Relaxed structures: Pd3Sn

The amount of Ni in Pd3Sn was varied, by putting it in place of one Pd atom in cells of 64, 32 and 16 atoms. In each cell the atoms and the lattice relaxed.

Pd3Sn (Pm-3m), relaxed in vdW-DF3-opt2 (Quantum ESPRESSO):
{"group": "Pm-3m", "cell": {"a": 4.002}, "sites": [["Pd", "3c", 0, 0.5, 0.5], ["Sn", "1a", 0, 0, 0]]}

Pd3Sn (Pm-3m), relaxed in vdW-DF3-opt1 (Quantum ESPRESSO):
{"group": "Pm-3m", "cell": {"a": 3.994}, "sites": [["Pd", "3c", 0, 0.5, 0.5], ["Sn", "1a", 0, 0, 0]]}

Ni substituting for Pd in Pd3Sn (Pm-3m), 2.08% Ni, relaxed in r2SCAN (our DFT code):
{"group": "I4/mmm", "cell": {"a": 11.306, "c": 15.991}, "sites": [["Ni", "2a", 0, 0, 0], ["Pd", "2b", 0, 0, 0.5], ["Pd", "4c", 0, 0.5, 0], ["Pd", "4d", 0, 0.5, 0.25], ["Pd", "4e", 0, 0, 0.2485], ["Pd", "8f", 0.25, 0.25, 0.25], ["Pd", "8h", 0.2489, 0.2489, 0.5], ["Pd", "16m", 0.1235, 0.1235, 0.122], ["Pd", "16m", 0.1248, 0.1248, 0.3744], ["Pd", "32o", 0.125, 0.3746, 0.125], ["Sn", "8i", 0, 0.2483, 0], ["Sn", "8j", 0, 0.25, 0.5], ["Sn", "16n", 0, 0.2498, 0.2495]]}

Ni substituting for Pd in Pd3Sn (Pm-3m), 2.08% Ni, relaxed in PBEsol (our DFT code):
{"group": "I4/mmm", "cell": {"a": 11.227, "c": 15.886}, "sites": [["Ni", "2a", 0, 0, 0], ["Pd", "2b", 0, 0, 0.5], ["Pd", "4c", 0, 0.5, 0], ["Pd", "4d", 0, 0.5, 0.25], ["Pd", "4e", 0, 0, 0.2484], ["Pd", "8f", 0.25, 0.25, 0.25], ["Pd", "8h", 0.2488, 0.2488, 0.5], ["Pd", "16m", 0.1237, 0.1237, 0.1221], ["Pd", "16m", 0.1247, 0.1247, 0.3743], ["Pd", "32o", 0.125, 0.3747, 0.125], ["Sn", "8i", 0, 0.2486, 0], ["Sn", "8j", 0, 0.2499, 0.5], ["Sn", "16n", 0, 0.2498, 0.2493]]}

Ni substituting for Pd in Pd3Sn (Pm-3m), 4.17% Ni, spin-polarized, relaxed in r2SCAN (our DFT code):
{"group": "P4/mmm", "cell": {"a": 7.987, "c": 7.978}, "sites": [["Ni", "1a", 0, 0, 0], ["Pd", "1b", 0, 0, 0.5], ["Pd", "1c", 0.5, 0.5, 0], ["Pd", "1d", 0.5, 0.5, 0.5], ["Pd", "2e", 0, 0.5, 0.5], ["Pd", "2f", 0, 0.5, 0], ["Pd", "8s", 0, 0.2467, 0.2452], ["Pd", "8t", 0.2493, 0.5, 0.2501], ["Sn", "4j", 0.2481, 0.2481, 0], ["Sn", "4k", 0.2496, 0.2496, 0.5]]}

Ni substituting for Pd in Pd3Sn (Pm-3m), 4.17% Ni, spin-polarized, relaxed in PBEsol (our DFT code):
{"group": "P4/mmm", "cell": {"a": 7.938, "c": 7.906}, "sites": [["Ni", "1a", 0, 0, 0], ["Pd", "1b", 0, 0, 0.5], ["Pd", "1c", 0.5, 0.5, 0], ["Pd", "1d", 0.5, 0.5, 0.5], ["Pd", "2e", 0, 0.5, 0.5], ["Pd", "2f", 0, 0.5, 0], ["Pd", "8s", 0, 0.247, 0.2454], ["Pd", "8t", 0.2494, 0.5, 0.25], ["Sn", "4j", 0.2485, 0.2485, 0], ["Sn", "4k", 0.2495, 0.2495, 0.5]]}

Ni substituting for Pd in Pd3Sn (Pm-3m), 8.33% Ni, relaxed in r2SCAN (our DFT code):
{"group": "I4/mmm", "cell": {"a": 7.967, "c": 7.946}, "sites": [["Ni", "2a", 0, 0, 0], ["Pd", "2b", 0, 0, 0.5], ["Pd", "4c", 0, 0.5, 0], ["Pd", "16n", 0, 0.2473, 0.2451], ["Sn", "8h", 0.2487, 0.2487, 0]]}

Ni substituting for Pd in Pd3Sn (Pm-3m), 8.33% Ni, relaxed in PBEsol (our DFT code):
{"group": "I4/mmm", "cell": {"a": 7.916, "c": 7.892}, "sites": [["Ni", "2a", 0, 0, 0], ["Pd", "2b", 0, 0, 0.5], ["Pd", "4c", 0, 0.5, 0], ["Pd", "16n", 0, 0.2475, 0.2456], ["Sn", "8h", 0.2488, 0.2488, 0]]}

Ni substituting for Pd in Pd3Sn (Pm-3m), 8.33% Ni, relaxed in vdW-DF3-opt2 (Quantum ESPRESSO):
{"group": "I4/mmm", "cell": {"a": 7.971, "c": 7.943}, "sites": [["Ni", "2a", 0, 0, 0], ["Pd", "2b", 0, 0, 0.5], ["Pd", "4c", 0, 0.5, 0], ["Pd", "16n", 0, 0.2474, 0.2454], ["Sn", "8h", 0.2486, 0.2486, 0]]}

Ni substituting for Pd in Pd3Sn (Pm-3m), 8.33% Ni, relaxed in vdW-DF3-opt1 (Quantum ESPRESSO):
{"group": "I4/mmm", "cell": {"a": 7.956, "c": 7.929}, "sites": [["Ni", "2a", 0, 0, 0], ["Pd", "2b", 0, 0, 0.5], ["Pd", "4c", 0, 0.5, 0], ["Pd", "16n", 0, 0.2474, 0.2453], ["Sn", "8h", 0.2488, 0.2488, 0]]}

Ni substituting for Pd in Pd3Sn (Pm-3m), 8.33% Ni, relaxed in LAK (VASP):
{"group": "I4/mmm", "cell": {"a": 8.17, "c": 8.157}, "sites": [["Ni", "2a", 0, 0, 0], ["Pd", "2b", 0, 0, 0.5], ["Pd", "4c", 0, 0.5, 0], ["Pd", "16n", 0, 0.247, 0.2445], ["Sn", "8h", 0.2479, 0.2479, 0]]}
